Relaxed structures from a DFT study of In on Si's site in SiC (F-43m)

They can include metastable forms and reference structures, such as a clean host or a free molecule. Learned potentials proposed many of the starting structures, and made any amorphous part.

A periodic cell (C36InSi35, net moment 1 μB), relaxed in DD-RSH-CAM:
72
Lattice="0 -4.3567 8.7134 8.7134 0 4.3567 -4.3567 8.7134 0" pbc="T T T"
C -1.092 3.271 1.085
C 1.255 1.256 1.251
Si 2.212 -0.018 2.208
Si -0.011 2.215 2.205
Si -2.184 4.36 2.178
Si 2.181 4.367 2.183
Si 0.002 6.532 2.179
C 1.087 -1.095 3.265
C -1.09 1.095 3.253
C 3.291 1.093 3.29
C 1.103 3.294 3.286
C -1.091 5.445 3.266
C 3.26 5.46 3.275
C 1.09 7.624 3.271
Si 0 0.012 4.337
Si -2.176 2.178 4.349
Si 6.503 2.212 4.339
Si 4.372 -0.006 4.37
Si 2.184 2.182 4.361
Si -0.005 4.357 4.357
Si 4.34 4.372 4.357
Si -2.181 6.53 4.359
Si 2.149 6.513 4.376
C 3.268 -1.093 5.444
C 1.093 1.088 5.436
C 5.45 1.092 5.449
C -1.069 3.26 5.417
C 3.265 3.271 5.45
C -3.27 5.439 5.446
C 5.441 5.446 5.446
C 1.068 5.425 5.453
C 3.141 7.496 5.591
Si -0.017 -2.15 6.498
Si 2.181 0.001 6.528
Si 0.001 2.17 6.527
Si 4.357 2.182 6.535
Si -2.156 4.332 6.501
Si 2.172 4.349 6.544
Si -0.007 6.531 6.537
Si 6.506 -0.018 6.561
Si 4.336 6.5 6.566
C -3.125 3.136 7.499
C 1.097 -1.097 7.615
C 5.414 -1.091 7.639
C -1.059 1.054 7.619
C 3.263 1.092 7.62
C 1.08 3.258 7.625
C 5.444 3.267 7.625
C -1.099 5.436 7.615
C 3.262 5.412 7.655
Si 2.213 -2.15 8.697
Si 6.526 -2.178 8.708
Si 0.014 -0.014 8.708
Si 4.354 0.004 8.707
Si -2.152 2.139 8.694
Si 2.176 2.177 8.715
Si 4.352 4.341 8.729
Si -0.013 4.351 8.702
C 5.414 -3.265 9.78
C 3.282 -1.059 9.812
C 7.622 -1.063 9.763
C 1.09 1.085 9.803
C 5.448 1.076 9.779
C -1.091 3.257 9.797
C 3.264 3.258 9.816
Si 4.355 -2.169 10.892
Si 6.536 0 10.881
Si 4.368 2.151 10.871
Si 2.151 4.37 10.87
C 7.491 -3.114 11.849
C 5.416 -1.055 11.978
In 4.336 4.337 13.05

A periodic cell (C36InSi35, charge +1), relaxed in DD-RSH-CAM:
72
Lattice="0 -4.3567 8.7134 8.7134 0 4.3567 -4.3567 8.7134 0" pbc="T T T"
C -1.09 3.282 1.088
C 1.244 1.267 1.241
Si 2.201 -0.022 2.197
Si -0.004 2.216 2.206
Si -2.184 4.361 2.182
Si 2.182 4.365 2.186
Si 0 6.526 2.18
C 1.086 -1.091 3.266
C -1.092 1.102 3.253
C 3.286 1.099 3.285
C 1.105 3.3 3.29
C -1.09 5.447 3.269
C 3.263 5.463 3.277
C 1.088 7.622 3.275
Si 0.005 0.013 4.337
Si 4.367 -0.011 4.368
Si 2.18 2.182 4.361
Si 6.503 2.215 4.357
Si -0.005 4.355 4.36
Si 4.341 4.371 4.364
Si -2.177 6.53 4.357
Si 2.15 6.505 4.382
In 4.354 8.698 4.355
C 3.272 -1.091 5.447
C 1.095 1.09 5.436
C 5.444 1.098 5.447
C -1.068 3.261 5.419
C -3.264 5.443 5.446
C 5.441 5.45 5.448
C 3.267 3.275 5.451
C 1.067 5.424 5.455
C 3.137 7.505 5.583
Si 0.005 -2.145 6.496
Si 2.186 0.002 6.527
Si 0.002 2.166 6.526
Si 4.355 2.182 6.539
Si -2.154 4.328 6.504
Si 2.17 4.345 6.545
Si 0 6.526 6.538
Si 6.508 -0.019 6.564
Si 4.337 6.499 6.563
C -3.132 3.142 7.497
C 1.105 -1.089 7.618
C 5.417 -1.088 7.643
C -1.061 1.056 7.618
C 3.268 1.094 7.622
C 1.083 3.256 7.626
C 5.445 3.271 7.626
C -1.088 5.441 7.624
C 3.265 5.417 7.652
Si 2.216 -2.152 8.707
Si 6.534 -2.183 8.708
Si 0.016 -0.012 8.708
Si 4.357 0.002 8.71
Si -2.155 2.134 8.692
Si 2.178 2.171 8.714
Si 6.536 2.176 8.708
Si -0.008 4.338 8.704
Si 4.356 4.339 8.729
C 5.426 -3.26 9.789
C 3.29 -1.052 9.818
C 7.621 -1.06 9.762
C 1.092 1.087 9.805
C 5.448 1.078 9.779
C -1.089 3.258 9.796
C 3.27 3.257 9.812
Si 4.357 -2.174 10.893
Si 6.539 -0.001 10.878
Si 4.371 2.144 10.873
Si 2.16 4.342 10.876
C 7.479 -3.087 11.834
C 5.416 -1.049 11.974
